Relaxed structures: Fe2Co

Biaxial strain was applied to Fe2Co in the (0001) plane. Positive strain is tensile. Indices refer to the conventional cell of the ordered crystal (P-3m1). On the cubic axes of the simpler crystal in which Fe and Co aren't told apart, (0001) is of the type {111}. The atoms and the rest of the lattice relaxed, so that the only stress is the imposed one.

Fe2Co (P-3m1), spin-polarized, relaxed in HSE06:
{"group": "P-3m1", "cell": {"a": 4.048, "c": 5.001}, "sites": [["Co", "2d", "1/3", "2/3", 0.6686], ["Fe", "1a", 0, 0, 0], ["Fe", "1b", 0, 0, 0.5], ["Fe", "2d", "1/3", "2/3", 0.169]]}

Fe2Co (P-3m1), -3% biaxial strain in the (0001) plane, spin-polarized, relaxed in r2SCAN:
{"group": "P-3m1", "cell": {"a": 3.889, "c": 5.019}, "sites": [["Co", "2d", "1/3", "2/3", 0.666], ["Fe", "1a", 0, 0, 0], ["Fe", "1b", 0, 0, 0.5], ["Fe", "2d", "1/3", "2/3", 0.1668]]}

Fe2Co (P-3m1), -3% biaxial strain in the (0001) plane, spin-polarized, relaxed in PBEsol:
{"group": "P-3m1", "cell": {"a": 3.847, "c": 4.953}, "sites": [["Co", "2d", "1/3", "2/3", 0.6654], ["Fe", "1a", 0, 0, 0], ["Fe", "1b", 0, 0, 0.5], ["Fe", "2d", "1/3", "2/3", 0.1662]]}

Fe2Co (P-3m1), -3% biaxial strain in the (0001) plane, spin-polarized, relaxed in HSE06:
{"group": "P-3m1", "cell": {"a": 3.928, "c": 5.151}, "sites": [["Co", "2d", "1/3", "2/3", 0.6681], ["Fe", "1a", 0, 0, 0], ["Fe", "1b", 0, 0, 0.5], ["Fe", "2d", "1/3", "2/3", 0.1701]]}

Fe2Co (P-3m1), -1.5% biaxial strain in the (0001) plane, spin-polarized, relaxed in r2SCAN:
{"group": "P-3m1", "cell": {"a": 3.949, "c": 4.968}, "sites": [["Co", "2d", "1/3", "2/3", 0.6663], ["Fe", "1a", 0, 0, 0], ["Fe", "1b", 0, 0, 0.5], ["Fe", "2d", "1/3", "2/3", 0.167]]}

Fe2Co (P-3m1), -1.5% biaxial strain in the (0001) plane, spin-polarized, relaxed in PBEsol:
{"group": "P-3m1", "cell": {"a": 3.906, "c": 4.898}, "sites": [["Co", "2d", "1/3", "2/3", 0.6656], ["Fe", "1a", 0, 0, 0], ["Fe", "1b", 0, 0, 0.5], ["Fe", "2d", "1/3", "2/3", 0.1664]]}

Fe2Co (P-3m1), -1.5% biaxial strain in the (0001) plane, spin-polarized, relaxed in HSE06:
{"group": "P-3m1", "cell": {"a": 3.989, "c": 5.05}, "sites": [["Co", "2d", "1/3", "2/3", 0.6679], ["Fe", "1a", 0, 0, 0], ["Fe", "1b", 0, 0, 0.5], ["Fe", "2d", "1/3", "2/3", 0.1687]]}

Fe2Co (P-3m1), +1.5% biaxial strain in the (0001) plane, spin-polarized, relaxed in r2SCAN:
{"group": "P-3m1", "cell": {"a": 4.069, "c": 4.89}, "sites": [["Co", "2d", "1/3", "2/3", 0.6678], ["Fe", "1a", 0, 0, 0], ["Fe", "1b", 0, 0, 0.5], ["Fe", "2d", "1/3", "2/3", 0.1679]]}

Fe2Co (P-3m1), +1.5% biaxial strain in the (0001) plane, spin-polarized, relaxed in PBEsol:
{"group": "P-3m1", "cell": {"a": 4.025, "c": 4.813}, "sites": [["Co", "2d", "1/3", "2/3", 0.6661], ["Fe", "1a", 0, 0, 0], ["Fe", "1b", 0, 0, 0.5], ["Fe", "2d", "1/3", "2/3", 0.1667]]}

Fe2Co (P-3m1), +1.5% biaxial strain in the (0001) plane, spin-polarized, relaxed in HSE06:
{"group": "P-3m1", "cell": {"a": 4.11, "c": 4.954}, "sites": [["Co", "2d", "1/3", "2/3", 0.6699], ["Fe", "1a", 0, 0, 0], ["Fe", "1b", 0, 0, 0.5], ["Fe", "2d", "1/3", "2/3", 0.1693]]}

Fe2Co (P-3m1), +3% biaxial strain in the (0001) plane, spin-polarized, relaxed in r2SCAN:
{"group": "P-3m1", "cell": {"a": 4.129, "c": 4.861}, "sites": [["Co", "2d", "1/3", "2/3", 0.6686], ["Fe", "1a", 0, 0, 0], ["Fe", "1b", 0, 0, 0.5], ["Fe", "2d", "1/3", "2/3", 0.1683]]}

Fe2Co (P-3m1), +3% biaxial strain in the (0001) plane, spin-polarized, relaxed in PBEsol:
{"group": "P-3m1", "cell": {"a": 4.085, "c": 4.779}, "sites": [["Co", "2d", "1/3", "2/3", 0.6664], ["Fe", "1a", 0, 0, 0], ["Fe", "1b", 0, 0, 0.5], ["Fe", "2d", "1/3", "2/3", 0.167]]}

Fe2Co (P-3m1), +3% biaxial strain in the (0001) plane, spin-polarized, relaxed in HSE06:
{"group": "P-3m1", "cell": {"a": 4.171, "c": 4.922}, "sites": [["Co", "2d", "1/3", "2/3", 0.672], ["Fe", "1a", 0, 0, 0], ["Fe", "1b", 0, 0, 0.5], ["Fe", "2d", "1/3", "2/3", 0.1704]]}

Fe2Co (P-3m1), +3% biaxial strain in the (0001) plane, other dimensions held, spin-polarized, relaxed in r2SCAN:
{"group": "P-3m1", "cell": {"a": 4.129, "c": 4.924}, "sites": [["Co", "2d", "1/3", "2/3", 0.6686], ["Fe", "1a", 0, 0, 0], ["Fe", "1b", 0, 0, 0.5], ["Fe", "2d", "1/3", "2/3", 0.1683]]}

Fe2Co (P-3m1), +3% biaxial strain in the (0001) plane, other dimensions held, spin-polarized, relaxed in PBEsol:
{"group": "P-3m1", "cell": {"a": 4.085, "c": 4.852}, "sites": [["Co", "2d", "1/3", "2/3", 0.6663], ["Fe", "1a", 0, 0, 0], ["Fe", "1b", 0, 0, 0.5], ["Fe", "2d", "1/3", "2/3", 0.1669]]}

Fe2Co (P-3m1), +3% biaxial strain in the (0001) plane, other dimensions held, spin-polarized, relaxed in HSE06:
{"group": "P-3m1", "cell": {"a": 4.171, "c": 4.995}, "sites": [["Co", "2d", "1/3", "2/3", 0.6709], ["Fe", "1a", 0, 0, 0], ["Fe", "1b", 0, 0, 0.5], ["Fe", "2d", "1/3", "2/3", 0.1706]]}
